Tetragonal CdCu4O5 from first principles

CdCu4O5 was derived from CdZn4O5 (I4/mmm; itself made from ZnO by substitution) by replacing Zn by Cu.

Method
Structure relaxed by r2SCAN in the program VASP. Relaxed separately: PBEsol (VASP) and the machine-learned potential SevenNet-0.

Computing times, on virtual CPUs of a shared Intel Xeon server
Method | k-points | One run
r2SCAN (VASP) | 10×10×10 | 3.3 min on 8 CPUs
PBEsol (VASP) | 10×10×10 | 2.7 min on 2 CPUs
MS0 (VASP) | 10×10×10 | 8.7 min on 4 CPUs
HSE06 (VASP) | 5×5×5 | 52 min on 16 CPUs
SevenNet-0 | n/a | under 1 s on 1 CPU
One run is the wall time to compute the 10-atom cell from scratch, at fixed geometry with those k-points, plus any analysis of its bands, orbitals and charges, which differs between methods.

A machine-learned potential finds that this structure, once disturbed, distorts and gains at least 124 meV per atom. The density of states is a broadened average over interpolated bands, and can be 20% or more from the value at the Fermi level itself.

Structure
data_CdCu4O5
_symmetry_space_group_name_H-M 'I4/mmm'
_symmetry_Int_Tables_number 139
_cell_length_a 3.108
_cell_length_b 3.108
_cell_length_c 21.124
_cell_angle_alpha 90
_cell_angle_beta 90
_cell_angle_gamma 90
loop_
_atom_site_label
_atom_site_fract_x
_atom_site_fract_y
_atom_site_fract_z
O1 0 0 0.2943
O2 0 0 0.112
O3 0 0 0.5
Cu1 0 0 0.3926
Cu2 0 0 0.2032
Cd1 0 0 0

Stability
At 0 K, SevenNet-0 finds it unstable, with imaginary vibration at the zone centre (down to 184i cm⁻¹).

Properties
Formation energy (eV/atom): r2SCAN gives −0.671, PBEsol gives −0.555, SevenNet-0 gives −0.513
Volume per atom (Å³): r2SCAN gives 10.21, PBEsol gives 10.09, SevenNet-0 gives 10.54
Density of states at E_F (states/eV per atom): r2SCAN gives 0.58, PBEsol gives 0.58

It has no band gap in r2SCAN, and the states at the Fermi level are mainly Cu d and O p.